Relaxed structures: Mo5Si3

A uniaxial stress strained Mo5Si3 along [0001]. Positive strain is tensile. The atoms and the rest of the lattice relaxed, so that the only stress is the imposed one.

Mo5Si3 (P63/mcm), relaxed in r2SCAN (VASP):
{"group": "P6_3/mcm", "cell": {"a": 7.271, "c": 5.043}, "sites": [["Mo", "4d", "1/3", "2/3", 0], ["Mo", "6g", 0, 0.2408, 0.75], ["Si", "6g", 0, 0.3943, 0.25]]}

Mo5Si3 (P63/mcm), -1% uniaxial strain along [0001], relaxed in r2SCAN (VASP):
{"group": "P6_3/mcm", "cell": {"a": 7.29, "c": 4.993}, "sites": [["Mo", "4d", "1/3", "2/3", 0], ["Mo", "6g", 0, 0.2416, 0.75], ["Si", "6g", 0, 0.3942, 0.25]]}

Mo5Si3 (P63/mcm), -1% uniaxial strain along [0001], relaxed in PBE (VASP):
{"group": "P6_3/mcm", "cell": {"a": 7.315, "c": 5.02}, "sites": [["Mo", "4d", "1/3", "2/3", 0], ["Mo", "6g", 0, 0.2407, 0.75], ["Si", "6g", 0, 0.3942, 0.25]]}

Mo5Si3 (P63/mcm), -2% uniaxial strain along [0001], relaxed in r2SCAN (VASP):
{"group": "P6_3/mcm", "cell": {"a": 7.31, "c": 4.942}, "sites": [["Mo", "4d", "1/3", "2/3", 0], ["Mo", "6g", 0, 0.2425, 0.75], ["Si", "6g", 0, 0.3941, 0.25]]}

Mo5Si3 (P63/mcm), -2% uniaxial strain along [0001], relaxed in PBE (VASP):
{"group": "P6_3/mcm", "cell": {"a": 7.335, "c": 4.969}, "sites": [["Mo", "4d", "1/3", "2/3", 0], ["Mo", "6g", 0, 0.2415, 0.75], ["Si", "6g", 0, 0.394, 0.25]]}

Mo5Si3 (P63/mcm), -3% uniaxial strain along [0001], relaxed in r2SCAN (VASP):
{"group": "P6_3/mcm", "cell": {"a": 7.331, "c": 4.892}, "sites": [["Mo", "4d", "1/3", "2/3", 0], ["Mo", "6g", 0, 0.2432, 0.75], ["Si", "6g", 0, 0.3941, 0.25]]}

Mo5Si3 (P63/mcm), -3% uniaxial strain along [0001], relaxed in PBE (VASP):
{"group": "P6_3/mcm", "cell": {"a": 7.356, "c": 4.919}, "sites": [["Mo", "4d", "1/3", "2/3", 0], ["Mo", "6g", 0, 0.2422, 0.75], ["Si", "6g", 0, 0.3939, 0.25]]}

Mo5Si3 (P63/mcm), -3% uniaxial strain along [0001], other dimensions held, relaxed in r2SCAN (VASP):
{"group": "P6_3/mcm", "cell": {"a": 7.27, "c": 4.892}, "sites": [["Mo", "4d", "1/3", "2/3", 0], ["Mo", "6g", 0, 0.242, 0.75], ["Si", "6g", 0, 0.3946, 0.25]]}

Mo5Si3 (P63/mcm), -3% uniaxial strain along [0001], other dimensions held, relaxed in PBE (VASP):
{"group": "P6_3/mcm", "cell": {"a": 7.296, "c": 4.919}, "sites": [["Mo", "4d", "1/3", "2/3", 0], ["Mo", "6g", 0, 0.2412, 0.75], ["Si", "6g", 0, 0.3944, 0.25]]}
